Computed properties of Mg3Sc4Hf (P4/mmm)

The starting structure is a calculated one from the Alexandria database (agm005995064).

How was it computed?
The geometry is from r2SCAN (our DFT code, 500 eV cutoff) under symmetry constraints. Single-point runs followed with the hybrid HSE06 (our DFT code). Values from PBEsol (our DFT code) and the machine-learned potential PET-MAD-S 1.6 follow a separate relaxation.

Computing times, on virtual CPUs of a shared AMD EPYC server
Method | k-points | One run
r2SCAN (our DFT code) | 11×11×2 | 58 s on 1 CPU
r2SCAN (VASP) | 11×11×2 | not given
PBEsol (our DFT code) | 11×11×2 | 38 s on 1 CPU
MGGAC (VASP) | 11×11×2 | not given
r2SCAN+SOC (our DFT code) | 11×11×2 | 62 s on 2 CPUs
HSE06 (our DFT code) | 10×10×2 | 54 s on 6 CPUs
PET-MAD-S 1.6 | n/a | under 1 s on 1 CPU
One run is the wall time to compute the 8-atom cell from scratch, at fixed geometry with those k-points, plus any analysis of its bands, orbitals and charges, which differs between methods.

HSE06 tends to make a metal's bands too wide and its moments too large, so a GGA is often nearer to measurement. The density of states is a broadened average over interpolated bands, and can be 20% or more from the value at the Fermi level itself.

Where are the atoms?
data_Mg3Sc4Hf
_symmetry_space_group_name_H-M 'P4/mmm'
_symmetry_Int_Tables_number 123
_cell_length_a 3.261
_cell_length_b 3.261
_cell_length_c 17.612
_cell_angle_alpha 90
_cell_angle_beta 90
_cell_angle_gamma 90
loop_
_atom_site_label
_atom_site_fract_x
_atom_site_fract_y
_atom_site_fract_z
Mg1 0.5 0.5 0
Mg2 0.5 0.5 0.2489
Sc1 0 0 0.1246
Sc2 0 0 0.378
Hf1 0.5 0.5 0.5

What is known of its stability?
At 0 K, PBEsol finds no imaginary vibration at the zone centre.

What does the calculation predict?
Formation energy (eV/atom): r2SCAN gives −0.033, PBEsol gives −0.021, PET-MAD-S 1.6 gives −0.004
Volume per atom (Å³): r2SCAN gives 23.40, PBEsol gives 22.69, PET-MAD-S 1.6 gives 23.60
Bulk modulus (GPa): PBEsol gives 56, PET-MAD-S 1.6 gives 52
Density of states at E_F (states/eV per atom): r2SCAN gives 0.93, HSE06 gives 0.58, PBEsol gives 1.17
Shear modulus (GPa): PBEsol gives 32, PET-MAD-S 1.6 gives 24
Debye temperature from elasticity (K): PBEsol gives 334, PET-MAD-S 1.6 gives 292

It has no band gap in r2SCAN, and the states at the Fermi level are mainly Sc d. It has none in HSE06 either. Local-orbital optB88-vdW in the program CP2K has no result, as it failed a test of convergence.